Relaxed structures: ZrTiSi2

The amount of Ta in ZrTiSi2 was varied, by putting it in place of one Zr atom in cells of 32 and 16 atoms. In each cell the atoms and the lattice relaxed.

ZrTiSi2 (P21/m), relaxed in LDA (VASP):
{"group": "P2_1/m", "cell": {"a": 5.112, "b": 3.673, "c": 6.696, "beta": 91.31}, "sites": [["Si", "2e", 0.1513, 0.25, 0.4652], ["Si", "2e", 0.3627, 0.25, 0.9495], ["Ti", "2e", 0.3743, 0.75, 0.6765], ["Zr", "2e", 0.1303, 0.75, 0.1781]]}

Ta substituting for Zr in ZrTiSi2 (P21/m), 12.5% Ta, relaxed in LDA (VASP):
32
Lattice="-5.0255 0 -6.6091 5.1589 0 -6.7106 5.0922 -7.3342 -0.0507" pbc="T T T"
Si 3.385 -4.602 -13.034
Zr 0.777 -0.913 -12.154
Ti 3.301 -6.417 -11.196
Ti 3.304 -2.745 -11.196
Si 5.955 -6.417 -10.285
Si 0.875 -2.754 -10.23
Si 4.418 -4.578 -9.799
Si -0.674 -0.922 -9.748
Ti 1.988 -4.583 -8.827
Ti 2.002 -0.91 -8.839
Zr 4.506 -6.417 -7.892
Zr 4.516 -2.748 -7.885
Zr -0.577 -2.753 -7.834
Si 7.029 -6.417 -7.083
Si 1.876 -6.417 -7.038
Si 1.926 -2.742 -7.015
Si 3.302 -4.59 -6.356
Si 3.318 -0.899 -6.374
Si -1.79 -0.911 -6.305
Zr 0.71 -4.587 -5.494
Zr 5.815 -4.597 -5.529
Zr 0.723 -0.903 -5.478
Ti 3.218 -6.417 -4.522
Ti 3.238 -2.756 -4.536
Si 5.891 -6.417 -3.598
Si 0.808 -2.746 -3.571
Si 4.353 -4.607 -3.113
Si -0.74 -0.894 -3.062
Ti 1.935 -4.591 -2.18
Ti 1.921 -0.917 -2.168
Ta 4.439 -6.417 -1.23
Si 1.859 -2.758 -0.355

Ta substituting for Zr in ZrTiSi2 (P21/m), 25% Ta, relaxed in LDA (VASP):
16
Lattice="-5.0738 3.6627 0.0433 5.0738 3.6627 -0.0433 0.0571 -3.6627 -6.6194" pbc="T T T"
Si -1.783 -0.926 -6.287
Si 3.291 -0.905 -6.331
Zr 0.705 -0.917 -5.457
Zr 0.705 2.748 -5.457
Ti -1.863 0.916 -4.464
Ti 3.223 0.916 -4.49
Si 0.792 0.916 -3.532
Si 0.788 4.578 -3.548
Si -0.741 -0.891 -3.043
Si -0.741 2.722 -3.043
Ti 1.915 2.757 -2.157
Ti -3.158 2.737 -2.113
Ta -0.648 0.916 -1.169
Zr -0.641 4.578 -1.168
Si 1.871 4.578 -0.357
Si -3.26 4.578 -0.339
